Magnetic moments of Er4PrCo6Sn11 (Cmmm)

The starting structure is that of Pr5Ni6In11 (Cmmm), with the Pr on one of its sites replaced by Er, Ni replaced by Co, and In replaced by Sn.

VASP relaxed the atoms and the lattice in PBE, with PBE PAW potentials (Co, Sn_d, Pr_3, Er_3), a 520 eV cutoff, Gaussian smearing of 0.1 eV and 3×3×6 k-points along the computed cell's own vectors. The spins are collinear and spin–orbit coupling is left out, so no moment has an orbital part. An atom's moment is the part within a sphere round it, so the atoms' moments needn't add up to the cell's.

Computing times, on virtual CPUs of a shared server
Method | k-points | Work | Runs | Total CPU time
PBE (VASP) | 3×3×6 | 1 cell of 22 atoms, relaxed | 5 | 11 h
A total includes any relaxation, mostly from another method's geometry, and further runs for band edges, spin states, other properties or references, whose cells and meshes can differ.

The 4f electrons of Pr are frozen in the core, as in Pr³⁺, so no computed moment includes theirs. By Hund's rules the free ion has 3.2 μB, from spin and orbit together, and a crystal's field can lower that. The 4f electrons of Er are frozen in the core, as in Er³⁺, so no computed moment includes theirs. By Hund's rules the free ion has 9 μB, from spin and orbit together, and a crystal's field can lower that. The PBE formation energy is against the pure elements, each relaxed by the same method, and has no fitted corrections. In a test on known compounds, such values lay typically 0.05 eV per atom from measured enthalpies, and over 0.18 in one case of ten. It doesn't show whether the crystal is stable against other compounds.

The crystal is orthorhombic (Cmmm). Its 22-atom cell in JSON:
{"lattice_angstrom": [[7.1921, -7.547, 0.0], [7.1921, 7.547, 0.0], [0.0, 0.0, 4.2395]], "species": ["Co", "Co", "Co", "Co", "Co", "Co", "Sn", "Sn", "Sn", "Sn", "Sn", "Sn", "Sn", "Sn", "Sn", "Sn", "Sn", "Pr", "Er", "Er", "Er", "Er"], "fractional": [[0.9069, 0.0931, 0.5], [0.5623, 0.2549, 0.0], [0.4377, 0.7451, 0.0], [0.0931, 0.9069, 0.5], [0.7451, 0.4377, 0.0], [0.2549, 0.5623, 0.0], [0.324, 0.324, 0.0], [0.676, 0.676, 0.0], [0.7331, 0.2669, 0.5], [0.8569, 0.5316, 0.5], [0.1582, 0.1582, 0.5], [0.8418, 0.8418, 0.5], [0.1431, 0.4684, 0.5], [0.2669, 0.7331, 0.5], [0.5316, 0.8569, 0.5], [0.0, 0.0, 0.0], [0.4684, 0.1431, 0.5], [0.5, 0.5, 0.5], [0.0288, 0.6947, 0.0], [0.3053, 0.9712, 0.0], [0.6947, 0.0288, 0.0], [0.9712, 0.3053, 0.0]]}

Spin moments in μB, without the 4f electrons of Pr and Er, in the same order of atoms:
PBE: 0.00 0.00 0.00 0.00 0.00 0.00 0.00 0.00 0.00 0.00 0.00 0.00 0.00 0.00 0.00 0.00 0.00 0.00 0.00 0.00 0.00 0.00

Net spin moment of the 22-atom cell, without the 4f electrons of Pr and Er: PBE gives 0.00 μB
Formation energy: PBE gives −0.355 eV/atom
Volume: PBE gives 20.92 Å³ per atom

In PBE the state given has no atom with a moment of 0.1 μB or more, and no gap or one of under 0.1 eV. Its spins started with sizes of 2.5 μB on Co. The crystal was first relaxed from a start with parallel spins, and two other patterns of signs were then tried at that geometry. Both ended with much the same moments as the first. An order that wasn't tried may lie lower. The relaxation kept the symmetry of the atoms and their starting spins. Any distortions of under 0.02 Å were then averaged out.